Relaxed structures: BiSb3Te6

One point defect at a time was put into BiSb3Te6: Sb vacancy (site 3 of 3); Te vacancy (next to 1 Bi and 2 Sb); Te vacancy (next to 2 Bi). The perfect cell has 30 atoms. Its lattice was held, and the atoms relaxed.

BiSb3Te6 (Cm), relaxed in r2SCAN+D3(BJ):
{"group": "Cm", "cell": {"a": 15.586, "b": 4.268, "c": 10.142, "beta": 95.25}, "sites": [["Bi", "2a", 0.4818, 0.5, 0.2086], ["Sb", "2a", 0.0183, 0, 0.7855], ["Sb", "2a", 0.2357, 0, 0.1881], ["Sb", "2a", 0.2623, 0.5, 0.8141], ["Te", "2a", 0.0765, 0.5, 0.3618], ["Te", "2a", 0.1372, 0.5, 0.9987], ["Te", "2a", 0.1692, 0, 0.6461], ["Te", "2a", 0.3282, 0.5, 0.3574], ["Te", "2a", 0.3615, 0, 0.0024], ["Te", "2a", 0.4293, 0, 0.6373]]}

A neutral Sb vacancy (site 3 of 3) in BiSb3Te6 (Cm), 30-atom cell, relaxed in r2SCAN+D3(BJ):
29
Lattice="0.9556 0 -10.0966 7.7929 -6.4024 0.0208 -7.7929 -6.4024 -0.0208" pbc="T T T"
Te -1.215 -10.739 -10.022
Te -1.215 -2.066 -10.022
Te -1.175 -6.402 -9.905
Te 2.696 -6.402 -9.58
Sb 4.379 -8.488 -8.225
Sb 4.379 -4.317 -8.225
Sb 0.18 -8.662 -8.111
Sb -3.345 -6.402 -8.123
Sb 0.18 -4.143 -8.111
Sb 8.164 -6.402 -7.812
Te -2.137 -8.539 -6.463
Te 1.467 -6.402 -6.475
Te -2.137 -4.266 -6.463
Te 1.561 -10.646 -6.389
Te 5.655 -6.402 -6.434
Te 1.561 -2.158 -6.389
Te -0.273 -6.402 -4.145
Te -0.716 -10.598 -3.674
Te -0.716 -2.206 -3.674
Te -4.719 -6.402 -3.604
Te 3.3 -8.45 -3.547
Te 3.3 -4.355 -3.547
Bi 0.767 -8.506 -2.195
Bi 0.767 -4.299 -2.195
Bi -7.26 -6.402 -2.126
Sb -3.443 -8.666 -1.955
Sb -3.443 -4.138 -1.955
Te 2.163 -10.628 -0.089
Te 2.163 -2.177 -0.089

A neutral Sb vacancy (site 3 of 3) in BiSb3Te6 (Cm), 30-atom cell, relaxed in PBE+D3(BJ):
29
Lattice="0.8435 0 -9.5814 7.6652 -6.3948 0.0942 -7.6652 -6.3948 -0.0942" pbc="T T T"
Te -1.273 -10.756 -9.593
Te -1.273 -2.034 -9.593
Te -1.249 -6.395 -9.515
Te 2.592 -6.395 -9.156
Sb 0.131 -8.63 -7.771
Sb 0.131 -4.159 -7.771
Sb -3.459 -6.395 -7.684
Sb 4.2 -8.503 -7.642
Sb 4.2 -4.287 -7.642
Sb 7.981 -6.395 -7.419
Te 1.384 -6.395 -6.12
Te 1.496 -10.602 -5.962
Te -2.176 -8.534 -6.036
Te -2.176 -4.256 -6.036
Te 1.496 -2.187 -5.962
Te 5.51 -6.395 -5.919
Te -0.469 -6.395 -3.856
Te -0.701 -10.595 -3.636
Te -4.634 -6.395 -3.62
Te -0.701 -2.195 -3.636
Te 3.2 -8.386 -3.457
Te 3.2 -4.404 -3.457
Sb -3.345 -8.651 -1.993
Bi 0.7 -8.486 -1.981
Bi -7.151 -6.395 -2.049
Bi 0.7 -4.303 -1.981
Sb -3.345 -4.139 -1.993
Te 2.106 -10.64 0.018
Te 2.106 -2.149 0.018

A neutral Te vacancy (next to 1 Bi and 2 Sb) in BiSb3Te6 (Cm), 30-atom cell, relaxed in r2SCAN+D3(BJ):
29
Lattice="0.9556 0 -10.0966 7.7929 -6.4024 0.0208 -7.7929 -6.4024 -0.0208" pbc="T T T"
Te 3.011 -10.696 -10.039
Te -1.21 -6.402 -10.043
Te 3.011 -2.108 -10.039
Sb 4.48 -8.526 -8.248
Sb -3.303 -6.402 -8.154
Sb 4.48 -4.279 -8.248
Sb 8.255 -6.402 -7.993
Sb 0.484 -8.529 -7.88
Sb 0.484 -4.276 -7.88
Te 5.761 -6.402 -6.597
Te -2.016 -8.587 -6.505
Te -2.016 -4.218 -6.505
Te 1.693 -10.723 -6.434
Te 1.711 -6.402 -6.372
Te 1.693 -2.082 -6.434
Te 3.001 -8.585 -3.588
Te -0.952 -6.402 -3.645
Te 3.001 -4.219 -3.588
Te -0.75 -10.799 -3.547
Te -0.75 -2.005 -3.547
Bi -6.756 -6.402 -2.211
Bi 0.438 -8.528 -2.134
Bi 0.438 -4.277 -2.134
Sb 4.337 -6.402 -1.932
Sb -3.668 -8.453 -1.847
Sb -3.668 -4.351 -1.847
Te -2.163 -10.63 -0.109
Te -2.163 -2.175 -0.109
Te 2.185 -6.402 -0.042

A neutral Te vacancy (next to 1 Bi and 2 Sb) in BiSb3Te6 (Cm), 30-atom cell, relaxed in PBE+D3(BJ):
29
Lattice="0.8435 0 -9.5814 7.6652 -6.3948 0.0942 -7.6652 -6.3948 -0.0942" pbc="T T T"
Te 2.826 -10.73 -9.522
Te -1.258 -6.395 -9.52
Te 2.826 -2.06 -9.522
Sb 4.208 -8.529 -7.668
Sb 4.208 -4.261 -7.668
Sb -3.441 -6.395 -7.634
Sb 7.968 -6.395 -7.566
Sb 0.371 -8.52 -7.513
Sb 0.371 -4.27 -7.513
Te 1.603 -10.726 -6.018
Te -2.111 -8.587 -6.012
Te 5.506 -6.395 -6.035
Te -2.111 -4.203 -6.012
Te 1.603 -2.064 -6.018
Te 1.616 -6.395 -5.946
Te -0.964 -6.395 -3.556
Te -0.772 -10.801 -3.506
Te 2.982 -8.581 -3.541
Te 2.982 -4.208 -3.541
Te -0.772 -1.989 -3.506
Bi -6.469 -6.395 -2.348
Bi 0.442 -8.536 -1.978
Bi 0.442 -4.253 -1.978
Sb -3.505 -8.401 -1.904
Sb 4.372 -6.395 -1.913
Sb -3.505 -4.388 -1.904
Te -2.106 -10.606 -0.098
Te -2.106 -2.184 -0.098
Te 2.116 -6.395 -0.033

A neutral Te vacancy (next to 2 Bi) in BiSb3Te6 (Cm), 30-atom cell, relaxed in r2SCAN+D3(BJ):
29
Lattice="0.9556 0 -10.0966 7.7929 -6.4024 0.0208 -7.7929 -6.4024 -0.0208" pbc="T T T"
Te -1.182 -10.659 -10.082
Te -1.182 -2.145 -10.082
Sb -3.382 -6.402 -8.376
Sb 4.525 -8.564 -8.146
Sb 4.525 -4.24 -8.146
Sb 0.453 -8.528 -7.932
Sb 8.252 -6.402 -7.861
Sb 0.453 -4.276 -7.932
Te -2.028 -8.504 -6.549
Te -2.028 -4.301 -6.549
Te 1.714 -10.676 -6.419
Te 5.773 -6.402 -6.445
Te 1.714 -2.129 -6.419
Te 1.562 -6.402 -6.343
Te -4.723 -6.402 -3.675
Te -0.818 -10.539 -3.586
Te 2.994 -8.48 -3.586
Te 2.994 -4.324 -3.586
Te -0.818 -2.266 -3.586
Bi -7.273 -6.402 -2.203
Bi 0.499 -8.22 -2.102
Bi 0.499 -4.585 -2.102
Sb -3.513 -8.603 -1.924
Sb 4.358 -6.402 -1.879
Sb -3.513 -4.202 -1.924
Te 2.131 -10.641 -0.047
Te -2.091 -6.402 -0.022
Te 2.177 -6.402 -0.026
Te 2.131 -2.163 -0.047

A neutral Te vacancy (next to 2 Bi) in BiSb3Te6 (Cm), 30-atom cell, relaxed in PBE+D3(BJ):
29
Lattice="0.8435 0 -9.5814 7.6652 -6.3948 0.0942 -7.6652 -6.3948 -0.0942" pbc="T T T"
Te -1.222 -10.649 -9.575
Te -1.222 -2.141 -9.575
Te 3.019 -6.395 -9.544
Sb -3.548 -6.395 -7.838
Sb 4.282 -8.556 -7.563
Sb 0.328 -8.51 -7.601
Sb 0.328 -4.28 -7.601
Sb 4.282 -4.234 -7.563
Sb 8.005 -6.395 -7.426
Te -2.108 -8.453 -6.079
Te -2.108 -4.337 -6.079
Te 1.615 -10.649 -6.004
Te 1.492 -6.395 -5.978
Te 1.615 -2.141 -6.004
Te 5.568 -6.395 -5.879
Te -4.621 -6.395 -3.687
Te -0.79 -10.523 -3.55
Te 2.973 -8.463 -3.549
Te 2.973 -4.327 -3.549
Te -0.79 -2.267 -3.55
Bi -7.151 -6.395 -2.123
Sb -3.39 -8.601 -1.954
Bi 0.473 -8.176 -1.983
Bi 0.473 -4.614 -1.983
Sb -3.39 -4.189 -1.954
Sb 4.373 -6.395 -1.872
Te 2.055 -10.59 -0.011
Te -2.064 -6.395 -0.042
Te 2.055 -2.2 -0.011
